Crystal record: Ag3V2SbO6 (C2/m)

The starting structure is that of Na3SbNi2O6 (C2/m), with Ni replaced by V, and Na replaced by Ag.

Method
VASP relaxed the atoms and the lattice in PBE+U, with PBE PAW potentials (O, V_pv, Ag, Sb), a 520 eV cutoff, Gaussian smearing of 0.05 eV, U = 3.25 eV on V d and 5×5×3 k-points along the computed cell's own vectors. r2SCAN was run once at that geometry, with no U, from the same starting spins. The spins are collinear and spin–orbit coupling is left out, so no moment has an orbital part. An atom's moment is the part within a sphere round it, so the atoms' moments needn't add up to the cell's. In a test, such moments on V to Ni lay typically 0.2 to 0.4 μB from measured ordered moments. In a test, a search of spin orders like the one below ended with antiparallel spins for three in four known antiferromagnets, and with parallel ones for seven in eight ferromagnets.

Computing times, on virtual CPUs of a shared Intel Xeon server
Method | k-points | Work | Runs | Total CPU time
PBE+U (VASP) | 5×5×3 | 1 cell of 12 atoms, relaxed | 11 | 2.6 h
r2SCAN (VASP) | 5×5×3 | 1 cell of 12 atoms, fixed geometry | 1 | 13 min
A total includes any relaxation, mostly from another method's geometry, and further runs for band edges, spin states, other properties or references, whose cells and meshes can differ.

The atoms moved far, or the cell changed much in shape, as it relaxed. So its bonds may not be those of the starting structure. In a metal, r2SCAN tends to overstate moments. The PBE+U formation energy is against the pure elements, each relaxed by the same method but with no U on V. It includes the fitted corrections of Wang et al. (2021) that the Materials Project uses: −0.687 eV for each O and −1.700 eV for each V. In a test on known compounds, such values lay typically 0.05 eV per atom from measured enthalpies, and over 0.18 in one case of ten. It doesn't show whether the crystal is stable against other compounds.

Structure
The crystal is monoclinic (C2/m). Its 12-atom cell in extended XYZ format, in Å:
12
Lattice="2.5635 -4.6028 0.7093 2.5635 4.6028 0.7093 -0.2428 0 7.4855" pbc="T T T"
O 0.605 0 1.23
O 4.279 0 7.674
O 1.751 1.512 6.973
O 1.751 -1.512 6.973
O 3.133 1.512 1.931
O 3.133 -1.512 1.931
V 2.564 -3.069 0.709
V 2.564 3.069 0.709
Ag -0.121 0 3.743
Ag 2.442 -1.564 4.452
Ag 2.442 1.564 4.452
Sb 2.564 0 0.709

Spin moments in μB, in the same order of atoms:
PBE+U: 0.00 0.00 0.00 0.00 0.00 0.00 1.85 −1.85 0.00 0.00 0.00 0.00
r2SCAN: 0.00 0.00 0.00 0.00 0.00 0.00 1.77 −1.77 0.00 0.00 0.00 0.00

Results
Property | Method and value
Net spin moment of the 12-atom cell | PBE+U gives 0.00 μB, r2SCAN gives 0.00 μB
Formation energy | PBE+U gives −1.508 eV/atom
Volume | PBE+U gives 14.85 Å³ per atom

In PBE+U the state given has antiparallel spins that cancel, and no gap or one of under 0.1 eV. Its spins started with sizes of 3 μB on V. The crystal was first relaxed from a start with parallel spins, and two other patterns of signs were then tried at that geometry. The lower lay 41 meV per atom of V below the first state, so it was relaxed in its turn and is the one given. The first had parallel spins, with a net moment of 3.84 μB for this cell. An order that wasn't tried may lie lower. The relaxation kept the symmetry of the atoms and their starting spins. Any distortions of under 0.02 Å were then averaged out.